Computed properties of HfGeNb2O8 (Pmm2)

HfGeNb2O8 was derived from HfZrTi2O8 (Pmm2; itself made from HfO2 by substitution) by replacing Zr by Ge, then replacing Ti by Nb.

Method
Our DFT code relaxed the cell in r2SCAN+rVV10, with our DFT code's soft PAW datasets, plane waves to 500 eV, Gaussian smearing of 0.1 eV. A copy was also relaxed with rVV10 (our DFT code).

Computing times, on virtual CPUs of a shared Intel Xeon (Granite Rapids) server
Method | k-points | One run
r2SCAN+rVV10 (our DFT code) | 8×10×3 | 1.7 min on 2 CPUs
r2SCAN+rVV10 (VASP) | 8×10×3 | not given
rVV10 (our DFT code) | 8×10×3 | 2.3 min on 1 CPU
r2SCAN (our DFT code) | 8×10×3 | 82 s on 1 CPU
One run is the wall time to compute the 12-atom cell from scratch, at fixed geometry with those k-points, plus any analysis of its bands, orbitals and charges, which differs between methods.

The cell's proportions changed by 24% as it relaxed. A machine-learned potential finds that this structure, once disturbed, distorts and gains at least 76 meV per atom. The density of states is a broadened average over interpolated bands, and can be 20% or more from the value at the Fermi level itself.

Properties
Property | Method and value
Formation energy (eV/atom) | r2SCAN+rVV10 gives −2.645, rVV10 gives −2.582
Volume per atom (Å³) | r2SCAN+rVV10 gives 10.65, rVV10 gives 11.36
Density of states within 0.4 eV of E_F (states/eV per atom) | r2SCAN+rVV10 gives 0.42, rVV10 gives 0.39

It has no band gap in r2SCAN+rVV10, and the states at the Fermi level are mainly Nb d.

Structure
The crystal is orthorhombic (Pmm2). Its primitive cell in POSCAR format:
HfGeNb2O8
1.0
3.5296 0 0
0 0 3.4767
0 -10.4185 0
O Nb Ge Hf
8 2 1 1
Direct
0 0.5 0.3379
0.5 0 0.4007
0.5 0 0.1594
0 0.5 0.0964
0 0.5 0.8446
0.5 0 0.9157
0.5 0 0.6603
0 0.5 0.5926
0.5 0.5 0.2511
0 0 0.9903
0.5 0.5 0.7469
0 0 0.5041